Crystal record: Sr4CoNi3Ga8 (Cm)

This crystal was built from BaNiGa2 (Cmcm) by replacing 25% of the Ni by Co in an ordered pattern, then replacing Ba by Sr.

Structure relaxed by r2SCAN in a DFT program. Relaxed separately: the hybrid HSE06, PBEsol and the machine-learned potential SevenNet-l3i5.

Computing times, on virtual CPUs of a shared AMD EPYC server
Method | k-points | One run
r2SCAN | 5×5×5 | 2.1 min on 2 CPUs
PBEsol | 5×5×5 | 3.8 min on 1 CPU
r2SCAN+rVV10 | 5×5×5 | 92 s on 2 CPUs
HSEsol | 5×5×5 | 2 min on 12 CPUs
HSE06 | 5×5×5 | 1.8 min on 12 CPUs
SevenNet-l3i5 | n/a | under 1 s on 1 CPU
One run is the wall time to compute the 16-atom cell from scratch, at fixed geometry with those k-points, plus any analysis of its bands, orbitals and charges, which differs between methods.

The properties listed below are for a state with no moment on Co or Ni. HSE06 tends to make a metal's bands too wide and its moments too large, so a GGA is often nearer to measurement. The density of states is a broadened average over interpolated bands, and can be 20% or more from the value at the Fermi level itself.

Formation energy (eV/atom): r2SCAN gives −0.441, HSE06 gives −0.393, PBEsol gives −0.447, SevenNet-l3i5 gives −0.447
Volume per atom (Å³): r2SCAN gives 20.03, HSE06 gives 20.16, PBEsol gives 19.47, SevenNet-l3i5 gives 20.58
Density of states within 0.4 eV of E_F (states/eV per atom): r2SCAN gives 0.53, HSE06 gives 0.42, PBEsol gives 0.56

It has no band gap in r2SCAN. It has none in HSEsol or HSE06 either.

The crystal is monoclinic, Cm (No. 8), with a = 8.062 Å, b = 14.109 Å, c = 5.986 Å, β = 109.7°. Its sites are Co 2a (0.486, 0, 0.443); Ni 2a (0.986, 0, 0.442), 4b (0.264, 0.2499, 0.556); Ga 4b (0.213, 0.4055, 0.359), 4b (0.217, 0.0943, 0.360), 4b (0.035, 0.1556, 0.642), 4b (0.035, 0.3462, 0.640); Sr 2a (0.851, 0, 0.905), 2a (0.352, 0, 0.907), 4b (0.399, 0.2500, 0.094).